Computed properties of LiFeAsO4 (I-4)

This crystal was built from LiMnAsO4 (I-4; itself made from LiMnPO4 by substitution) by replacing Mn by Fe.

We optimised the atoms and lattice with plane-wave PBE in VASP, keeping the symmetry. For comparison we relaxed it with the machine-learned potential PET-OMat-S.

Computing times, on virtual CPUs of a shared server
Method | k-points | One run
PBE (VASP) | 11×11×11 | 2.9 min on 6 CPUs
PET-OMat-S | n/a | under 1 s on 1 CPU
One run is the wall time to compute the 7-atom cell from scratch, at fixed geometry with those k-points, plus any analysis of its bands, orbitals and charges, which differs between methods.

The density of states is a broadened average over interpolated bands, and can be 20% or more from the value at the Fermi level itself. PBE often misses the gap of magnetic compounds like this one. Bulk LiFeAsO4 was computed with parallel spins. At its relaxed geometry under PBE, the lower of two antiparallel starts ends about 20 meV per magnetic atom higher, and no other order was tried.

data_LiFeAsO4
_symmetry_space_group_name_H-M 'I-4'
_symmetry_Int_Tables_number 82
_cell_length_a 4.924
_cell_length_b 4.924
_cell_length_c 7.917
_cell_angle_alpha 90
_cell_angle_beta 90
_cell_angle_gamma 90
loop_
_atom_site_label
_atom_site_fract_x
_atom_site_fract_y
_atom_site_fract_z
Li1 0 0 0.5
O1 0.2952 0.2002 0.1227
Fe1 0 0 0
As1 0.5 0 0.25

Property | PBE | PET-OMat-S
Formation energy (eV/atom) | −1.392 | n/a
Spin moment per atom (μB) | 0.57 | n/a
Volume per atom (Å³) | 13.71 | 13.86
Bulk modulus (GPa) | n/a | 52
Density of states at E_F (states/eV per atom) | 0.69 | n/a

It has no band gap in PBE, and the states at the Fermi level are mainly Fe d. Local-orbital PBE in the program CP2K has no result, as it didn't converge within the allowed steps.

At 0 K, PET-OMat-S finds no imaginary vibration in a supercell of 56 atoms.